Trigonal Lu3PBi2 from first principles

This crystal was derived from Y3PBi2 (P-3m1) by replacing Y by Lu.

Method
Structure relaxed by r2SCAN in the program VASP. Relaxed separately: PBEsol (VASP) and the machine-learned potential SevenNet-0.

Computing times, on virtual CPUs of a shared Intel Xeon server
Method | k-points | One run
r2SCAN (VASP) | 11×11×4 | not given
r2SCAN (GPAW) | 11×11×4 | 5.3 min on 8 CPUs
PBEsol (VASP) | 11×11×4 | not given
MS0 (VASP) | 11×11×4 | not given
HSE06 (VASP) | 10×10×4 | not given
SevenNet-0 | n/a | under 1 s on 1 CPU
One run is the wall time to compute the 6-atom cell from scratch, at fixed geometry with those k-points, plus any analysis of its bands, orbitals and charges, which differs between methods. HSE06 (VASP) takes its exact exchange from every second k-point along each axis.

The formation energy's elemental references include orthorhombic P. The density of states is a broadened average over interpolated bands, and can be 20% or more from the value at the Fermi level itself.

Properties
Property | Method and value
Formation energy (eV/atom) | r2SCAN gives −1.162, PBEsol gives −0.993, SevenNet-0 gives −1.039
Volume per atom (Å³) | r2SCAN gives 26.61, PBEsol gives 25.60, SevenNet-0 gives 26.61
Bulk modulus (GPa) | SevenNet-0 gives 68
Density of states at E_F (states/eV per atom) | r2SCAN gives 0.18, PBEsol gives 0.25

It has no band gap in r2SCAN, and the states at the Fermi level are mainly Lu d and Bi p. It has none in HSE06 either.

Stability
At 0 K, SevenNet-0 finds no imaginary vibration in a supercell of 24 atoms.

Structure
{"space_group": "P-3m1 (No. 164)", "abc_angstrom": [4.188, 4.188, 10.515], "angles": [90, 90, 120], "sites": [["P", "1b", 0, 0, 0.5], ["Lu", "1a", 0, 0, 0], ["Lu", "2d", 0.3333, 0.6667, 0.3587], ["Bi", "2d", 0.6667, 0.3333, 0.1773]]}